Computed properties of Au4Cu2Pd3In3 (P3m1)

Au4Cu2Pd3In3 was built from Au4Cu2Pd3Sn3 (P3m1; itself made from AuSn by substitution) by replacing Sn by In.

Method
The geometry is from PBE (420 eV cutoff) under symmetry constraints. Values from the machine-learned potential MACE-MPA-0 and r2SCAN follow a separate relaxation.

Computing times, on virtual CPUs of a shared Intel Xeon (Granite Rapids) server
Method | k-points | One run
PBE | 10×10×2 | 3.4 min on 1 CPU
r2SCAN | 10×10×2 | 2.8 min on 2 CPUs
MACE-MPA-0 | n/a | under 1 s on 1 CPU
One run is the wall time to compute the 12-atom cell from scratch, at fixed geometry with those k-points, plus any analysis of its bands, orbitals and charges, which differs between methods.

A machine-learned potential finds that this structure, once disturbed, distorts and gains at least 66 meV per atom. The density of states is a broadened average over interpolated bands, and can be 20% or more from the value at the Fermi level itself.

Structure
The crystal is trigonal (P3m1). Its primitive cell in POSCAR format:
Au4Cu2Pd3In3
1.0
4.1644 0 0
-2.0822 3.6065 0
0 0 15.9643
Cu Pd In Au
2 3 3 4
Direct
0 0 0.4827
0 0 0.3397
0.6667 0.3333 0.2842
0.3333 0.6667 0.0995
0.3333 0.6667 0.4094
0.6667 0.3333 0.5375
0.6667 0.3333 0.9326
0.3333 0.6667 0.738
0 0 0.1852
0 0 0.0142
0 0 0.8322
0 0 0.6449

Properties
Method | Formation energy (eV/atom) | Volume per atom (Å³) | Density of states within 0.4 eV of E_F (states/eV per atom)
PBE | 0.006 | 19.98 | 0.47
MACE-MPA-0 | 0.008 | 20.15 | n/a
r2SCAN | −0.028 | 19.26 | 0.40

It has no band gap in PBE.

Stability
At 0 K, MACE-MPA-0 finds it unstable against strain.